Relaxed structures: Ba3Au4Cu2

In Ba3Au4Cu2, one Cu atom in 6 was replaced by Li or Fe. All runs used one cell of 27 atoms, in which the atoms and the lattice relaxed.

Ba3Au4Cu2 (C2/m), relaxed in PBEsol:
{"group": "C2/m", "cell": {"a": 11.665, "b": 4.592, "c": 9.05, "beta": 105.46}, "sites": [["Au", "4i", 0.0614, 0, 0.3825], ["Au", "4i", 0.2154, 0.5, 0.0674], ["Ba", "2a", 0, 0, 0], ["Ba", "4i", 0.1649, 0.5, 0.6672], ["Cu", "4i", 0.1107, 0.5, 0.2835]]}

Ba3Au4Cu2 (C2/m), relaxed in HSE06:
{"group": "C2/m", "cell": {"a": 11.911, "b": 4.704, "c": 9.262, "beta": 105.82}, "sites": [["Au", "4i", 0.061, 0, 0.3829], ["Au", "4i", 0.2158, 0.5, 0.066], ["Ba", "2a", 0, 0, 0], ["Ba", "4i", 0.1651, 0.5, 0.6675], ["Cu", "4i", 0.1111, 0.5, 0.2823]]}

Ba3Au4Cu2 (C2/m), relaxed in HSE12s:
{"group": "C2/m", "cell": {"a": 11.935, "b": 4.72, "c": 9.287, "beta": 105.96}, "sites": [["Au", "4i", 0.061, 0, 0.3834], ["Au", "4i", 0.2161, 0.5, 0.0653], ["Ba", "2a", 0, 0, 0], ["Ba", "4i", 0.165, 0.5, 0.6678], ["Cu", "4i", 0.1116, 0.5, 0.282]]}

Li substituting for Cu in Ba3Au4Cu2 (C2/m), 1 in 6, relaxed in r2SCAN:
27
Lattice="5.9507 -6.9784 -0.0151 -5.9507 -6.9784 0.0151 2.3784 0 -8.891" pbc="T T T"
Ba 2.358 -9.358 -8.86
Ba 8.317 -6.978 -8.883
Ba 2.358 -4.599 -8.86
Au -1.177 -9.319 -8.277
Au 4.713 -6.978 -8.328
Au -1.177 -4.638 -8.277
Cu 3.017 -6.978 -6.39
Cu 3.044 -11.632 -6.35
Cu 3.044 -2.325 -6.35
Ba -0.337 -6.978 -5.998
Ba -0.363 -11.659 -5.934
Ba -0.363 -2.298 -5.934
Au 2.213 -9.298 -5.509
Au 2.213 -4.658 -5.509
Au -3.674 -6.978 -5.437
Au 0.168 -9.318 -3.411
Au 6.147 -6.978 -3.387
Au 0.168 -4.638 -3.411
Ba 2.818 -6.978 -3.003
Ba 2.715 -11.576 -2.95
Ba 2.715 -2.38 -2.95
Cu -0.654 -11.633 -2.505
Li -0.661 -6.978 -2.523
Cu -0.654 -2.323 -2.505
Au 3.543 -9.282 -0.616
Au -2.41 -6.978 -0.612
Au 3.543 -4.674 -0.616

Li substituting for Cu in Ba3Au4Cu2 (C2/m), 1 in 6, relaxed in PBEsol:
27
Lattice="5.8511 -6.8988 -0.0358 -5.8511 -6.8988 0.0358 2.3699 0 -8.7573" pbc="T T T"
Ba 8.21 -6.899 -8.767
Ba 2.349 -9.252 -8.726
Ba 2.349 -4.545 -8.726
Au -1.117 -9.215 -8.153
Au 4.67 -6.899 -8.227
Au -1.117 -4.582 -8.153
Cu 3.026 -11.499 -6.255
Cu 2.99 -6.899 -6.302
Cu 3.026 -2.299 -6.255
Ba -0.31 -6.899 -5.908
Ba -0.336 -11.528 -5.838
Ba -0.336 -2.269 -5.838
Au 2.186 -9.192 -5.416
Au 2.186 -4.606 -5.416
Au -3.596 -6.899 -5.315
Au 0.184 -9.217 -3.376
Au 6.072 -6.899 -3.363
Au 0.184 -4.58 -3.376
Ba 2.785 -6.899 -2.964
Ba 2.68 -11.439 -2.909
Ba 2.68 -2.359 -2.909
Cu -0.638 -11.502 -2.46
Li -0.648 -6.899 -2.487
Cu -0.638 -2.296 -2.46
Au 3.474 -9.175 -0.607
Au -2.385 -6.899 -0.58
Au 3.474 -4.623 -0.607

Li substituting for Cu in Ba3Au4Cu2 (C2/m), 1 in 6, relaxed in HSE06:
27
Lattice="5.9733 -7.0694 -0.0516 -5.9733 -7.0694 0.0516 2.4419 0 -8.9513" pbc="T T T"
Ba 8.402 -7.069 -8.981
Ba 2.427 -9.479 -8.916
Ba 2.427 -4.66 -8.916
Au 4.809 -7.069 -8.425
Au -1.108 -9.433 -8.341
Au -1.108 -4.706 -8.341
Cu 3.078 -7.069 -6.452
Cu 3.11 -11.785 -6.41
Cu 3.11 -2.354 -6.41
Ba -0.331 -11.807 -5.966
Ba -0.307 -7.069 -6.032
Ba -0.331 -2.331 -5.966
Au 2.237 -9.419 -5.53
Au 2.237 -4.72 -5.53
Au -3.672 -7.069 -5.423
Au 6.204 -7.069 -3.462
Au 0.194 -9.424 -3.438
Au 0.194 -4.715 -3.438
Ba 2.741 -11.725 -2.98
Ba 2.848 -7.069 -3.026
Ba 2.741 -2.414 -2.98
Cu -0.652 -11.781 -2.506
Li -0.659 -7.069 -2.526
Cu -0.652 -2.358 -2.506
Au 3.541 -9.409 -0.616
Au -2.422 -7.069 -0.59
Au 3.541 -4.73 -0.616

Li substituting for Cu in Ba3Au4Cu2 (C2/m), 1 in 6, relaxed in HSE12s:
27
Lattice="5.986 -7.093 -0.0568 -5.986 -7.093 0.0568 2.4547 0 -8.9727" pbc="T T T"
Ba 8.428 -7.093 -9.009
Ba 2.442 -9.508 -8.937
Ba 2.442 -4.678 -8.937
Au 4.836 -7.093 -8.451
Au -1.098 -9.463 -8.365
Au -1.098 -4.723 -8.365
Cu 3.097 -7.093 -6.47
Cu 3.128 -11.825 -6.428
Cu 3.128 -2.361 -6.428
Ba -0.324 -11.845 -5.982
Ba -0.301 -7.093 -6.047
Ba -0.324 -2.341 -5.982
Au 2.245 -9.451 -5.538
Au 2.245 -4.736 -5.538
Au -3.679 -7.093 -5.427
Au 6.22 -7.093 -3.481
Au 0.196 -9.451 -3.448
Au 0.196 -4.735 -3.448
Ba 2.746 -11.765 -2.986
Ba 2.852 -7.093 -3.03
Ba 2.746 -2.421 -2.986
Cu -0.656 -11.82 -2.51
Li -0.666 -7.093 -2.532
Cu -0.656 -2.366 -2.51
Au 3.545 -9.442 -0.613
Au -2.43 -7.093 -0.586
Au 3.545 -4.744 -0.613

Fe substituting for Cu in Ba3Au4Cu2 (C2/m), 1 in 6, spin-polarized, relaxed in r2SCAN:
27
Lattice="5.9558 -6.9536 0.0062 -5.9558 -6.9536 -0.0062 2.3485 0 -8.8996" pbc="T T T"
Ba 2.354 -9.296 -8.879
Ba 8.288 -6.954 -8.877
Ba 2.354 -4.611 -8.879
Au -1.212 -9.265 -8.292
Au 4.735 -6.954 -8.293
Au -1.212 -4.642 -8.292
Cu 3.007 -11.587 -6.368
Cu 2.999 -6.954 -6.372
Cu 3.007 -2.32 -6.368
Ba -0.386 -6.954 -5.975
Ba -0.393 -11.599 -5.944
Ba -0.393 -2.308 -5.944
Au 2.187 -9.269 -5.499
Au -3.755 -6.954 -5.503
Au 2.187 -4.638 -5.499
Au 0.15 -9.256 -3.411
Au 6.117 -6.954 -3.369
Au 0.15 -4.651 -3.411
Ba 2.724 -11.577 -2.958
Ba 2.778 -6.954 -2.963
Ba 2.724 -2.33 -2.958
Cu -0.646 -11.571 -2.532
Fe -0.674 -6.954 -2.541
Cu -0.646 -2.337 -2.532
Au 3.565 -9.276 -0.611
Au -2.386 -6.954 -0.606
Au 3.565 -4.631 -0.611

Fe substituting for Cu in Ba3Au4Cu2 (C2/m), 1 in 6, spin-polarized, relaxed in PBEsol:
27
Lattice="5.8695 -6.8452 0.0226 -5.8695 -6.8452 -0.0226 2.2898 0 -8.7575" pbc="T T T"
Ba 2.304 -9.129 -8.74
Ba 2.304 -4.562 -8.74
Au -1.195 -9.114 -8.188
Au 4.673 -6.845 -8.152
Au -1.195 -4.577 -8.188
Cu 2.932 -11.401 -6.285
Cu 2.939 -6.845 -6.264
Cu 2.932 -2.29 -6.285
Ba -0.416 -11.407 -5.851
Ba -0.418 -6.845 -5.865
Ba -0.416 -2.283 -5.851
Au 2.119 -9.123 -5.39
Au -3.738 -6.845 -5.431
Au 2.119 -4.567 -5.39
Au 0.15 -9.088 -3.344
Au 6.015 -6.845 -3.329
Au 0.15 -4.602 -3.344
Ba 2.685 -11.404 -2.917
Ba 2.718 -6.845 -2.894
Ba 2.685 -2.287 -2.917
Cu -0.639 -11.385 -2.489
Fe -0.653 -6.845 -2.479
Cu -0.639 -2.305 -2.489
Au 3.505 -9.138 -0.577
Au -2.361 -6.845 -0.624
Au 3.505 -4.552 -0.577
Ba 5.864 -6.845 0.019

Fe substituting for Cu in Ba3Au4Cu2 (C2/m), 1 in 6, spin-polarized, relaxed in HSE06:
27
Lattice="5.971 -7.0597 -0.0486 -5.971 -7.0597 0.0486 2.4364 0 -8.96" pbc="T T T"
Ba 8.395 -7.06 -8.993
Ba 2.435 -9.438 -8.943
Ba 2.435 -4.681 -8.943
Au 4.837 -7.06 -8.406
Au -1.119 -9.419 -8.339
Au -1.119 -4.701 -8.339
Cu 3.089 -11.769 -6.428
Cu 3.08 -7.06 -6.441
Cu 3.089 -2.351 -6.428
Ba -0.338 -11.778 -5.971
Ba -0.329 -7.06 -6.004
Ba -0.338 -2.341 -5.971
Au 2.236 -9.413 -5.532
Au -3.72 -7.06 -5.464
Au 2.236 -4.707 -5.532
Au 0.196 -9.408 -3.456
Au 6.183 -7.06 -3.463
Au 0.196 -4.712 -3.456
Ba 2.762 -11.752 -2.987
Ba 2.811 -7.06 -3.001
Ba 2.762 -2.367 -2.987
Cu -0.641 -11.754 -2.522
Fe -0.664 -7.06 -2.533
Cu -0.641 -2.365 -2.522
Au 3.553 -9.409 -0.619
Au 3.553 -4.71 -0.619
Au -2.424 -7.06 -0.55
